Relaxed structures from a DFT study of I on P's site in InP (F-43m)

They can include metastable forms, forms that only their symmetry keeps from distorting, and reference structures, such as a clean host or a free molecule. Many lattices were held, and may come from another functional.

A supercell with the defect (1 I, 32 In and 31 P atoms, charge +2), relaxed in r2SCAN:
64
Lattice="0 11.8937 0 -11.8937 0 0 0 0 11.8937" pbc="T T T"
In -3.006 2.971 0.002
In 0 5.976 0.002
In -8.922 8.887 0.002
In -5.917 11.892 0.002
I -10.406 1.487 1.486
P -4.459 1.487 1.486
P -7.394 4.499 1.515
P -1.525 4.499 1.456
P -10.406 7.434 1.486
P -4.46 7.434 1.486
P -7.394 10.368 1.456
P -1.525 10.369 1.516
In -5.917 2.971 2.974
In -8.922 5.976 2.974
In -3 5.97 2.985
In -5.923 8.893 2.987
In 0 8.887 2.974
In -3.006 11.892 2.974
In -0.262 3.232 3.236
In -8.661 11.631 3.236
P -7.394 1.516 4.498
P -1.525 1.457 4.498
P -10.377 4.499 4.498
P -4.459 4.465 4.464
P -7.428 7.433 4.464
P -1.491 7.434 4.463
P -10.436 10.368 4.498
P -4.46 10.403 4.464
In -8.922 2.971 5.979
In -2.999 2.983 5.973
In -5.943 5.949 5.953
In -0.013 5.971 5.973
In -8.91 8.893 5.973
In -2.979 8.914 5.952
In -5.923 11.88 5.974
In 0 11.892 5.98
P -10.406 1.487 7.433
P -4.459 1.488 7.433
P -7.428 4.465 7.433
P -1.49 4.465 7.433
P -10.407 7.434 7.433
P -4.459 7.434 7.433
P -7.428 10.403 7.433
P -1.49 10.403 7.433
In -5.923 2.983 8.897
In 0 2.971 8.89
In -2.979 5.949 8.917
In -8.911 5.97 8.896
In -5.944 8.914 8.917
In -0.013 8.894 8.897
In -8.922 11.892 8.89
In -3 11.881 8.896
P -7.394 1.457 10.367
P -1.525 1.516 10.367
P -10.436 4.499 10.367
P -4.459 4.465 10.402
P -7.429 7.434 10.401
P -1.49 7.434 10.402
P -10.377 10.369 10.368
P -4.459 10.403 10.402
In -8.66 3.232 11.634
In -0.262 11.631 11.634
In -5.923 5.971 11.883
In -2.999 8.894 11.883

A supercell with the defect (1 I, 108 In and 107 P atoms, charge +2), relaxed in r2SCAN:
216
Lattice="0 17.8406 0 -17.8406 0 0 0 0 17.8406" pbc="T T T"
In -11.847 0.007 0.006
In -3.02 2.966 0.007
In -17.834 5.994 0.006
In -14.874 14.82 0.007
I -16.352 1.488 1.485
P -10.378 1.487 1.486
P -4.489 1.486 1.487
P -13.334 4.507 1.515
P -7.433 4.466 1.486
P -1.532 4.506 1.458
P -16.354 7.463 1.486
P -10.386 7.454 1.496
P -4.48 7.454 1.476
P -13.375 10.407 1.487
P -7.434 10.407 1.487
P -1.493 10.407 1.487
P -16.354 13.352 1.487
P -10.387 13.36 1.476
P -4.481 13.36 1.498
P -13.334 16.308 1.458
P -7.434 16.348 1.487
P -1.533 16.307 1.517
In -3.022 0.005 2.969
In -11.847 2.967 2.966
In -5.962 2.984 2.984
In -14.874 5.994 2.967
In -8.912 5.953 2.977
In -3.02 5.993 2.981
In -11.888 8.928 2.977
In -5.957 8.93 2.981
In -0.011 8.935 2.984
In -14.856 11.878 2.985
In -8.911 11.883 2.981
In -2.98 11.885 2.978
In -17.836 14.819 2.969
In -11.848 14.821 2.981
In -5.956 14.86 2.978
In -8.905 17.83 2.984
In -0.275 3.247 3.248
In -14.594 17.566 3.248
P -13.334 1.516 4.506
P -7.434 1.486 4.466
P -1.533 1.456 4.507
P -16.325 4.506 4.506
P -10.402 4.464 4.464
P -4.463 4.463 4.463
P -13.376 7.439 4.464
P -7.433 7.436 4.465
P -1.49 7.437 4.463
P -16.354 10.407 4.466
P -10.405 10.407 4.465
P -4.463 10.406 4.465
P -13.377 13.377 4.463
P -7.435 13.377 4.465
P -1.492 13.374 4.466
P -16.384 16.307 4.507
P -4.466 16.348 4.466
P -10.404 16.351 4.463
In -11.89 5.95 5.95
In -17.836 0.005 5.995
In -14.874 2.966 5.994
In -8.913 2.978 5.952
In -3.02 2.981 5.993
In -5.951 5.954 5.954
In -0.008 5.993 5.993
In -14.863 8.928 5.952
In -8.92 8.921 5.952
In -2.981 8.923 5.955
In -11.887 11.89 5.954
In -5.949 11.891 5.953
In -0.005 11.885 5.953
In -14.86 14.82 5.993
In -8.917 14.859 5.955
In -2.979 14.862 5.952
In -11.848 17.833 5.993
In -5.956 17.835 5.953
P -13.376 4.464 7.438
P -7.433 4.464 7.436
P -1.49 4.463 7.437
P -10.407 7.433 7.433
P -4.463 7.435 7.436
P -13.376 10.407 7.436
P -7.434 10.406 7.436
P -1.492 10.406 7.437
P -10.405 13.378 7.436
P -4.462 13.378 7.435
P -7.435 16.349 7.437
P -1.492 16.348 7.44
P -13.377 16.35 7.437
P -16.354 1.486 7.462
P -10.387 1.497 7.454
P -4.481 1.476 7.454
P -16.343 7.454 7.454
P -16.365 13.36 7.454
In -11.888 2.978 8.928
In -5.957 2.981 8.931
In -0.011 2.984 8.936
In -14.862 5.952 8.928
In -8.919 5.952 8.921
In -2.981 5.954 8.924
In -11.888 8.921 8.921
In -5.95 8.922 8.923
In -0.007 8.93 8.931
In -14.86 11.883 8.93
In -8.918 11.891 8.923
In -2.98 11.891 8.923
In -11.887 14.86 8.924
In -5.949 14.861 8.922
In -0.005 14.86 8.929
In -14.856 17.829 8.936
In -8.911 17.833 8.931
In -2.98 17.835 8.929
P -13.375 1.487 10.407
P -7.434 1.486 10.407
P -1.493 1.486 10.407
P -16.354 4.466 10.406
P -10.404 4.465 10.407
P -4.463 4.464 10.407
P -13.376 7.436 10.407
P -7.434 7.435 10.407
P -1.491 7.436 10.407
P -16.354 10.407 10.407
P -10.405 10.407 10.407
P -4.462 10.406 10.408
P -13.376 13.378 10.407
P -7.434 13.378 10.408
P -1.492 13.377 10.408
P -16.354 16.348 10.407
P -10.405 16.349 10.407
P -4.463 16.348 10.408
In -14.856 2.985 11.878
In -8.91 2.981 11.883
In -2.979 2.978 11.886
In -11.886 5.955 11.889
In -5.948 5.952 11.892
In -0.004 5.952 11.886
In -14.859 8.93 11.883
In -8.917 8.923 11.891
In -2.979 8.921 11.893
In -11.888 11.893 11.892
In -5.95 11.891 11.892
In -0.007 11.883 11.884
In -14.862 14.861 11.886
In -8.92 14.861 11.893
In -2.981 14.859 11.89
In -11.888 17.837 11.886
In -5.957 17.833 11.884
In -0.011 17.829 11.879
P -16.353 1.487 13.351
P -10.386 1.477 13.36
P -4.48 1.497 13.36
P -13.377 4.464 13.376
P -7.434 4.465 13.378
P -1.491 4.464 13.375
P -10.404 7.436 13.378
P -4.46 7.433 13.38
P -16.364 7.454 13.36
P -13.376 10.407 13.378
P -7.434 10.407 13.379
P -1.491 10.407 13.378
P -16.343 13.36 13.36
P -10.407 13.38 13.38
P -4.463 13.378 13.378
P -13.376 16.35 13.375
P -7.433 16.349 13.378
P -1.49 16.351 13.377
In -14.874 0.007 14.821
In -17.834 2.967 14.821
In -11.847 2.982 14.821
In -14.859 5.994 14.82
In -0.008 14.821 14.821
In -3.02 17.833 14.821
In -5.955 2.978 14.861
In -8.916 5.955 14.859
In -2.977 5.95 14.864
In -11.886 8.924 14.859
In -5.948 8.921 14.861
In -0.004 8.928 14.861
In -14.862 11.886 14.861
In -8.919 11.893 14.861
In -2.981 11.89 14.86
In -11.89 14.864 14.864
In -5.951 14.86 14.86
In -8.912 17.837 14.861
P -13.334 1.459 16.307
P -7.433 1.487 16.348
P -1.532 1.516 16.308
P -16.382 4.507 16.307
P -4.465 4.464 16.35
P -7.433 7.436 16.349
P -1.491 7.439 16.349
P -16.354 10.407 16.348
P -10.404 10.407 16.349
P -4.463 10.407 16.349
P -13.376 13.376 16.35
P -7.433 13.378 16.349
P -16.325 16.308 16.308
P -10.402 16.35 16.349
P -10.403 4.464 16.35
P -13.377 7.438 16.35
P -1.49 13.377 16.351
P -4.463 16.35 16.351
In -14.595 3.246 17.568
In -0.275 17.566 17.567
In -8.905 2.985 17.829
In -11.847 5.994 17.832
In -5.954 5.952 17.836
In -14.856 8.936 17.829
In -8.91 8.93 17.832
In -2.979 8.928 17.836
In -11.888 11.886 17.836
In -5.957 11.883 17.833
In -0.011 11.878 17.83
In -3.02 14.821 17.833
In -8.913 14.861 17.836
In -5.962 17.829 17.83

A supercell with the defect (1 I, 32 In and 31 P atoms, charge +2), relaxed in HSE06 with r2SCAN's correction to the forces for the k-mesh:
64
Lattice="0 11.8446 0 -11.8446 0 0 0 0 11.8446" pbc="T T T"
In -2.993 2.958 0.003
In 0 5.95 0.003
In -8.886 8.851 0.002
In -5.893 11.843 0.003
I -10.363 1.481 1.48
P -4.442 1.48 1.481
P -7.364 4.48 1.508
P -1.518 4.479 1.452
P -10.363 7.403 1.48
P -4.441 7.404 1.479
P -7.365 10.326 1.452
P -1.518 10.327 1.508
In -2.992 -0.001 2.962
In -5.894 2.959 2.962
In -8.886 5.95 2.962
In -2.988 5.947 2.974
In -5.899 8.856 2.974
In 0 8.853 2.961
In -0.26 3.216 3.222
In -8.627 11.584 3.222
P -4.442 4.446 4.445
P -7.398 7.401 4.445
P -1.484 7.404 4.444
P -4.441 10.36 4.445
P -7.364 1.509 4.48
P -1.518 1.451 4.48
P -10.336 4.479 4.479
P -10.392 10.326 4.48
In -2.987 2.973 5.948
In -5.919 5.925 5.928
In -0.013 5.947 5.948
In -8.871 8.857 5.948
In -2.966 8.878 5.927
In -5.897 11.831 5.949
In -8.886 2.959 5.954
In 0 11.843 5.955
P -10.364 1.48 7.403
P -4.441 1.481 7.402
P -7.398 4.446 7.402
P -1.484 4.447 7.403
P -10.363 7.404 7.401
P -4.441 7.404 7.402
P -7.398 10.36 7.403
P -1.484 10.36 7.402
In -8.885 -0.001 8.855
In -5.898 2.971 8.859
In 0 2.958 8.855
In -8.873 5.946 8.859
In -2.967 5.925 8.88
In -5.919 8.878 8.88
In -0.013 8.856 8.86
In -2.987 11.831 8.859
P -7.364 1.452 10.325
P -1.519 1.509 10.326
P -10.392 4.48 10.326
P -10.335 10.326 10.326
P -4.441 4.446 10.359
P -7.398 7.403 10.359
P -1.484 7.402 10.359
P -4.442 10.36 10.359
In -8.625 3.218 11.586
In -0.259 11.585 11.588
In -5.898 5.946 11.834
In -2.986 8.857 11.833

A supercell with the defect (1 I, 32 In and 31 P atoms, charge +2), relaxed in PBEsol with r2SCAN's correction to the forces for the k-mesh:
64
Lattice="0 11.8636 0 -11.8636 0 0 0 0 11.8636" pbc="T T T"
In -3 2.962 0.003
In -0.001 5.96 0.002
In -8.9 8.863 0.002
In -5.903 11.862 0.002
P -1.522 4.487 1.45
I -10.378 1.485 1.48
P -4.449 1.482 1.483
P -7.373 4.49 1.513
P -10.38 7.414 1.482
P -4.447 7.417 1.481
P -7.376 10.341 1.45
P -1.521 10.342 1.516
In -5.903 2.964 2.967
In -8.899 5.96 2.967
In -2.991 5.954 2.977
In -5.91 8.872 2.978
In -0.001 8.863 2.967
In -3 11.861 2.968
In -0.259 3.218 3.225
In -8.645 11.604 3.225
P -1.522 1.448 4.489
P -7.375 1.515 4.487
P -10.348 4.488 4.487
P -4.448 4.454 4.452
P -7.409 7.415 4.452
P -1.488 7.414 4.453
P -10.414 10.34 4.489
P -4.449 10.375 4.454
In -5.928 5.934 5.937
In -2.972 8.891 5.938
In -8.9 2.963 5.965
In -2.99 2.977 5.956
In -0.012 5.955 5.956
In -8.886 8.873 5.956
In -5.909 11.851 5.956
In -0.001 11.861 5.967
P -10.38 1.483 7.415
P -4.447 1.484 7.413
P -7.409 4.454 7.413
P -1.486 4.455 7.413
P -10.379 7.416 7.413
P -4.449 7.415 7.415
P -7.409 10.377 7.413
P -1.489 10.374 7.416
In -8.899 -0.001 8.868
In -5.908 2.977 8.875
In -0.001 2.964 8.868
In -2.971 5.935 8.894
In -8.887 5.955 8.874
In -5.929 8.893 8.894
In -0.012 8.872 8.876
In -2.991 11.852 8.875
P -7.373 1.451 10.339
P -1.522 1.516 10.341
P -10.411 4.489 10.339
P -10.347 10.341 10.341
P -4.447 4.454 10.375
P -7.409 7.415 10.374
P -1.487 7.415 10.375
P -4.448 10.377 10.375
In -8.642 3.221 11.608
In -0.257 11.606 11.61
In -5.908 5.955 11.852
In -2.989 8.874 11.853
